Relaxed structures: ZnGa2Te4

One point defect at a time was put into ZnGa2Te4: Te-on-Zn antisite; Ga vacancy (site 1 of 2); Ga vacancy (site 2 of 2). The perfect cell has 35 atoms. Its lattice was held, and the atoms relaxed.

A neutral Te-on-Zn antisite in ZnGa2Te4 (I-4), 35-atom cell, relaxed in PBE (GPAW):
35
Lattice="3.0284 -9.0851 6.0036 -3.0284 9.0851 6.0036 -9.0851 -3.0284 6.0036" pbc="T T T"
Ga -3.124 -0.014 3.031
Te 1.42 -4.51 4.383
Te -1.441 -1.598 4.364
Te -4.64 1.667 4.429
Ga -0.129 -6.07 5.915
Zn -3.059 -3.01 5.965
Ga -6.036 0.019 5.992
Ga -0.003 -0.03 5.981
Zn -3 3.047 6.011
Te -8.588 -2.475 6.481
Te -1.684 -4.662 7.523
Te -4.468 -1.431 7.597
Te -7.7 1.35 7.614
Te -1.61 1.381 7.58
Te -4.443 4.629 7.619
Te -7.529 -4.855 7.806
Te 1.333 -7.159 7.871
Ga -0.124 -3.053 8.986
Ga -6.078 2.999 8.958
Ga -5.962 -3.096 9.087
Te -4.187 -10.558 10.109
Te -1.788 -1.52 10.261
Te -4.463 1.354 10.322
Te -7.681 4.643 10.349
Te -7.669 -1.481 10.371
Te -10.524 1.464 10.397
Te -4.429 -4.749 10.484
Ga -9.048 3.021 11.948
Zn -6.095 -6.114 12.036
Ga -2.981 -3.079 11.951
Zn -6.063 -0.045 11.959
Te -7.449 1.612 13.543
Te -7.544 -4.504 13.598
Te -4.619 -1.643 13.553
Ga -9.094 0.012 14.898

A neutral Ga vacancy (site 1 of 2) in ZnGa2Te4 (I-4), 35-atom cell, spin-polarized, relaxed in PBE (GPAW):
{"group": "I-4", "cell": {"a": 13.543, "c": 12.007}, "sites": [["Ga", "2c", 0, 0.5, 0.25], ["Ga", "8g", 0.1003, 0.2987, 0.0002], ["Ga", "8g", 0.1026, 0.8032, 0.7451], ["Te", "8g", 0.0423, 0.1432, 0.381], ["Te", "8g", 0.0472, 0.6396, 0.6314], ["Te", "8g", 0.0514, 0.6629, 0.1372], ["Te", "8g", 0.0583, 0.1471, 0.865], ["Te", "8g", 0.2408, 0.7542, 0.3679], ["Zn", "2a", 0, 0, 0], ["Zn", "8g", 0.0991, 0.2993, 0.4943]]}

A neutral Ga vacancy (site 2 of 2) in ZnGa2Te4 (I-4), 35-atom cell, spin-polarized, relaxed in PBE (GPAW):
{"group": "C2", "cell": {"a": 19.153, "b": 12.007, "c": 13.543, "beta": 135.0}, "sites": [["Ga", "2a", 0, 0.1019, 0], ["Ga", "4c", 0.1013, 0.3536, 0.9055], ["Ga", "4c", 0.1035, 0.5898, 0.4104], ["Ga", "4c", 0.1881, 0.8452, 0.2905], ["Ga", "4c", 0.1983, 0.107, 0.7944], ["Te", "4c", 0.0344, 0.7173, 0.6336], ["Te", "4c", 0.0363, 0.9718, 0.193], ["Te", "4c", 0.0481, 0.2404, 0.6943], ["Te", "4c", 0.0609, 0.4687, 0.2083], ["Te", "4c", 0.1255, 0.977, 0.5844], ["Te", "4c", 0.1437, 0.7345, 0.0814], ["Te", "4c", 0.1493, 0.451, 0.6009], ["Te", "4c", 0.1548, 0.2354, 0.1187], ["Te", "4c", 0.2414, 0.973, 0.9903], ["Te", "4c", 0.2467, 0.7337, 0.5095], ["Zn", "2a", 0, 0.6005, 0], ["Zn", "4c", 0.1039, 0.1061, 0.4067], ["Zn", "4c", 0.2037, 0.5918, 0.7973]]}
